Crystal record: AuInSb (I4mm)

AuInSb was modelled from AgInSb (Fmm2; itself made from In by substitution) by replacing Ag by Au.

Our DFT code relaxed the cell in r2SCAN, with our DFT code's soft PAW datasets, plane waves to 500 eV, Gaussian smearing of 0.1 eV. That geometry also served for LDA+SOC (GPAW). A copy was also relaxed with the hybrid HSE06 (our DFT code) and PBEsol (our DFT code).

Computing times, on virtual CPUs of a shared AMD EPYC server
Method | k-points | One run
r2SCAN (our DFT code) | 12×12×12 | 81 s on 1 CPU
r2SCAN (VASP) | 12×12×12 | not given
PBEsol (our DFT code) | 12×12×12 | 47 s on 1 CPU
LDA+SOC (GPAW) | 12×12×12 | not given
MS-B86bl (VASP) | 12×12×12 | not given
r2SCAN+SOC (our DFT code) | 12×12×12 | 2.4 min on 1 CPU
HSE06 (our DFT code) | 10×10×10 | 2.4 min on 6 CPUs
HSE03 (our DFT code) | 10×10×10 | 2.4 min on 6 CPUs
RPA@r2SCAN (VASP) | n/a | not given
One run is the wall time to compute the 3-atom cell from scratch, at fixed geometry with those k-points, plus any analysis of its bands, orbitals and charges, which differs between methods. The RPA's time for a cell covers about twenty starts of its program, on the primitive cell and several k-meshes, which count as one run.

A machine-learned potential finds that this structure, once disturbed, distorts and gains at least 118 meV per atom. The Fermi velocity is from interpolated bands, which at times puts it 10 to 20% too low. HSE06 tends to make a metal's bands too wide and its moments too large, so a GGA is often nearer to measurement. The density of states is a broadened average over interpolated bands, and can be 20% or more from the value at the Fermi level itself.

Property | r2SCAN | HSE06 | PBEsol | LDA+SOC
Formation energy (eV/atom) | 0.098 | 0.071 | 0.031 | n/a
Volume per atom (Å³) | 23.34 | 23.16 | 22.49 | n/a
Density of states at E_F (states/eV per atom) | 0.45 | 0.38 | 0.47 | 0.45
Highest phonon at Γ (cm⁻¹) | n/a | n/a | 117 | n/a
Mean Fermi velocity (10⁵ m/s) | 8.6 | 10.1 | 8.4 | 7.6

It has no band gap in r2SCAN. It has none in HSE06 or HSE03 either.

At 0 K, PBEsol finds a vibration that is very soft or unstable. In r2SCAN it is unstable against its elements. The RPA's numerical error is about 5 meV per atom in a crystal with a clear gap and 15 in one without, or at times three times that, so it doesn't resolve smaller differences. In RPA@r2SCAN (VASP), at the r2SCAN geometry, this crystal's formation energy from the elements is 0.069 eV/atom.

Tetragonal, I4mm (No. 107), with a = 3.287 Å, c = 12.966 Å
Au 2a (0, 0, 0.3295)
In 2a (0, 0, 0.6872)
Sb 2a (0, 0, 0.9833)